Relaxed structures: GeSe

One point defect at a time was put into strained GeSe: Ge vacancy; Se vacancy. The perfect cell has 32 atoms. Its lattice was held, and the atoms relaxed.

GeSe (Pnma), under +2% of biaxial strain in the (100) plane, relaxed in rVV10:
{"group": "Pnma", "cell": {"a": 11.189, "b": 4.03, "c": 4.575}, "sites": [["Ge", "4c", 0.1267, 0.75, 0.1224], ["Se", "4c", 0.1457, 0.25, 0.4984]]}

A neutral Ge vacancy in GeSe (Pnma), under +2% of biaxial strain in the (100) plane, 32-atom cell, spin-polarized, relaxed in rVV10:
31
Lattice="0 9.1498 0 8.0605 4.5749 0 0 0 -11.189" pbc="T T T"
Ge 3.022 3.985 -9.749
Ge 3.024 8.56 -9.749
Ge 7.053 8.64 -9.723
Se 1.054 6.882 -9.599
Se 4.991 11.457 -9.599
Se 0.97 2.335 -9.522
Se 5.075 6.91 -9.522
Se 7.053 4.438 -7.551
Se 3.063 4.547 -7.186
Se 2.982 9.122 -7.186
Se 7.053 9.229 -7.207
Ge 1.054 6.357 -7.138
Ge 4.992 10.932 -7.138
Ge 0.878 1.541 -7.03
Ge 5.167 6.116 -7.03
Ge 3 2.868 -4.16
Ge 3.046 7.442 -4.16
Ge 7.053 7.458 -4.157
Ge 7.053 11.98 -4.154
Se 5.034 4.57 -3.96
Se 1.011 9.145 -3.96
Se 0.996 4.598 -3.931
Se 5.049 9.173 -3.931
Se 3.009 2.3 -1.605
Se 7.053 6.838 -1.611
Se 3.036 6.874 -1.605
Se 7.053 11.507 -1.588
Ge 5.039 5.113 -1.392
Ge 0.995 5.201 -1.36
Ge 1.007 9.688 -1.392
Ge 5.05 9.775 -1.36

A neutral Se vacancy in GeSe (Pnma), under +2% of biaxial strain in the (100) plane, 32-atom cell, relaxed in rVV10:
31
Lattice="0 9.1498 0 8.0605 4.5749 0 0 0 -11.189" pbc="T T T"
Ge 3.019 4.02 -9.787
Ge 7.053 4.029 -9.787
Ge 3.026 8.595 -9.787
Ge 7.053 8.597 -9.781
Se 1.011 2.293 -9.576
Se 0.991 6.871 -9.606
Se 5.035 6.868 -9.576
Se 5.055 11.446 -9.606
Se 3.018 4.576 -7.232
Se 7.053 4.561 -7.242
Se 3.028 9.151 -7.232
Se 7.053 9.163 -7.234
Ge 1.004 1.712 -7.027
Ge 0.997 6.319 -7.038
Ge 5.041 6.287 -7.027
Ge 5.048 10.894 -7.038
Ge 7.053 7.445 -4.208
Ge 3.048 2.827 -4.135
Ge 2.997 7.402 -4.135
Se 5.114 4.419 -3.927
Se 1.004 4.593 -3.934
Se 0.931 8.994 -3.927
Se 5.041 9.168 -3.934
Ge 7.053 11.697 -3.816
Se 7.053 6.821 -1.679
Se 3.081 2.27 -1.61
Se 2.964 6.845 -1.61
Ge 0.706 5.475 -1.529
Ge 5.339 10.05 -1.529
Ge 5.03 5.096 -1.425
Ge 1.015 9.67 -1.425
